Orthorhombic Ti4TaNb2Al9 from first principles

The starting structure is that of Ti4Nb3Al9 (P4/mmm), with 1/3 of the Nb replaced by Ta in one ordered arrangement.

How was it computed?
We optimised the atoms and lattice with plane-wave LDA in VASP, keeping the symmetry. For comparison we relaxed it with the machine-learned potential PET-OMat-S.

Computing times, on virtual CPUs of a shared server
Method | k-points | One run
LDA (VASP) | 6×6×4 | 3.6 min on 4 CPUs
PET-OMat-S | n/a | under 1 s on 1 CPU
One run is the wall time to compute the 16-atom cell from scratch, at fixed geometry with those k-points, plus any analysis of its bands, orbitals and charges, which differs between methods.

The density of states is a broadened average over interpolated bands, and can be 20% or more from the value at the Fermi level itself. The k-mesh alone can make changes of about 3% in the density of states, so its trend here is hardly resolved.

What does the calculation predict?
Property | LDA | PET-OMat-S
Formation energy (eV/atom) | −0.356 | −0.341
Volume per atom (Å³) | 15.58 | 16.39
Bulk modulus (GPa) | n/a | 120
Density of states within 0.4 eV of E_F (states/eV per atom) | 0.62 | n/a

It has no band gap in LDA, and the states at the Fermi level are mainly Ti d and Nb d.

What is known of its stability?
At 0 K, PET-OMat-S finds no imaginary vibration in a supercell of 64 atoms.

Where are the atoms?
{"space_group": "Pmmm (No. 47)", "abc_angstrom": [5.553, 5.556, 8.077], "angles": [90, 90, 90], "sites": [["Al", "1h", 0.5, 0.5, 0.5], ["Al", "8A", 0.2495, 0.2499, 0.2496], ["Ti", "1f", 0.5, 0.5, 0], ["Ti", "1a", 0, 0, 0], ["Ti", "1d", 0.5, 0, 0.5], ["Ti", "1g", 0, 0.5, 0.5], ["Nb", "1c", 0, 0, 0.5], ["Nb", "1b", 0.5, 0, 0], ["Ta", "1e", 0, 0.5, 0]]}